Relaxed structures: La2ScAlO6

Hydrostatic pressure was applied to La2ScAlO6. The atoms and the lattice relaxed at each pressure.

La2ScAlO6 (P4/mmm), at 2.5 GPa, relaxed in r2SCAN (VASP):
{"group": "P4/mmm", "cell": {"a": 3.932, "c": 7.73}, "sites": [["Al", "1a", 0, 0, 0], ["La", "2h", 0.5, 0.5, 0.2415], ["O", "2e", 0, 0.5, 0.5], ["O", "2f", 0, 0.5, 0], ["O", "2g", 0, 0, 0.2337], ["Sc", "1b", 0, 0, 0.5]]}

La2ScAlO6 (P4/mmm), at 2.5 GPa, relaxed in PBEsol (VASP):
{"group": "P4/mmm", "cell": {"a": 3.911, "c": 7.693}, "sites": [["Al", "1a", 0, 0, 0], ["La", "2h", 0.5, 0.5, 0.242], ["O", "2e", 0, 0.5, 0.5], ["O", "2f", 0, 0.5, 0], ["O", "2g", 0, 0, 0.2348], ["Sc", "1b", 0, 0, 0.5]]}

La2ScAlO6 (P4/mmm), at 5 GPa, relaxed in r2SCAN (VASP):
{"group": "P4/mmm", "cell": {"a": 3.916, "c": 7.699}, "sites": [["Al", "1a", 0, 0, 0], ["La", "2h", 0.5, 0.5, 0.2417], ["O", "2e", 0, 0.5, 0.5], ["O", "2f", 0, 0.5, 0], ["O", "2g", 0, 0, 0.2338], ["Sc", "1b", 0, 0, 0.5]]}

La2ScAlO6 (P4/mmm), at 5 GPa, relaxed in PBEsol (VASP):
{"group": "P4/mmm", "cell": {"a": 3.895, "c": 7.662}, "sites": [["Al", "1a", 0, 0, 0], ["La", "2h", 0.5, 0.5, 0.2423], ["O", "2e", 0, 0.5, 0.5], ["O", "2f", 0, 0.5, 0], ["O", "2g", 0, 0, 0.2349], ["Sc", "1b", 0, 0, 0.5]]}

La2ScAlO6 (P4/mmm), at 7.5 GPa, relaxed in r2SCAN (VASP):
{"group": "P4/mmm", "cell": {"a": 3.9, "c": 7.67}, "sites": [["Al", "1a", 0, 0, 0], ["La", "2h", 0.5, 0.5, 0.2419], ["O", "2e", 0, 0.5, 0.5], ["O", "2f", 0, 0.5, 0], ["O", "2g", 0, 0, 0.2339], ["Sc", "1b", 0, 0, 0.5]]}

La2ScAlO6 (P4/mmm), at 7.5 GPa, relaxed in PBEsol (VASP):
{"group": "P4/mmm", "cell": {"a": 3.879, "c": 7.633}, "sites": [["Al", "1a", 0, 0, 0], ["La", "2h", 0.5, 0.5, 0.2424], ["O", "2e", 0, 0.5, 0.5], ["O", "2f", 0, 0.5, 0], ["O", "2g", 0, 0, 0.235], ["Sc", "1b", 0, 0, 0.5]]}
